Crystal record: Ga2BAl3N6 (P31m)

Ga2BAl3N6 was modelled from GaAlN2 (P3m1; itself made from AlN by substitution) by replacing 33.3% of the Ga by B in an ordered pattern.

How was it computed?
Quantum ESPRESSO relaxed the cell in PBEsol, with GBRV 1.5 ultrasoft PBEsol pseudopotentials, cutoffs of 50 Ry for the orbitals and 400 Ry for the density, and Gaussian smearing of 0.02 eV. That geometry also served for G0W0@PBE (VASP). A copy was also relaxed with the machine-learned potential PET-MAD-S 1.6.

Computing times, on virtual CPUs of a shared server
Method | k-points | One run
PBEsol (Quantum ESPRESSO) | 5×5×5 | 2.9 min on 1 CPU
r2SCAN (VASP) | 5×5×5 | not given
PBE0@PBE (GPAW) | 3×3×3 | not given
G0W0@PBE (VASP) | 2×3×3 | not given
PET-MAD-S 1.6 | n/a | under 1 s on 1 CPU
One run is the wall time to compute the 12-atom cell from scratch, at fixed geometry with those k-points, plus any analysis of its bands, orbitals and charges, which differs between methods.

The G0W0@PBE gap is rough, as its k-mesh is coarse.

Where are the atoms?
The crystal is trigonal (P31m). Its primitive cell in POSCAR format:
Ga2BAl3N6
1.0
0 0 -4.9014
4.572 2.6396 0
4.572 -2.6396 0
N Al B Ga
6 3 1 2
Direct
0.1142 0.0477 0
0.1142 0.3333 0.2857
0.1142 0.619 0.7143
0.6695 0.3333 0
0.6024 0.6667 0.3333
0.6024 0 0.6667
0.5024 0.0135 0
0.5024 0.3333 0.3198
0.5024 0.6531 0.6802
0.9965 0.3333 0
0.9996 0.6667 0.3333
0.9996 0 0.6667

What does the calculation predict?
Property | Method and value
Band gap (eV) | PBEsol gives 3.35, G0W0@PBE gives 4.84
Formation energy (eV/atom) | PBEsol gives −1.092, PET-MAD-S 1.6 gives −1.176
Volume per atom (Å³) | PBEsol gives 9.86, PET-MAD-S 1.6 gives 9.83
Bulk modulus (GPa) | PET-MAD-S 1.6 gives 207

In PBEsol the gap is direct in this ordered cell; the valence edge is mainly N p; the conduction edge is mainly N s and Ga s.

What is known of its stability?
At 0 K, PBEsol finds no imaginary vibration at the zone centre. Its PBEsol energy of mixing from GaAlN2 and BAlN2 in the P3m1 structure is −43 meV/atom.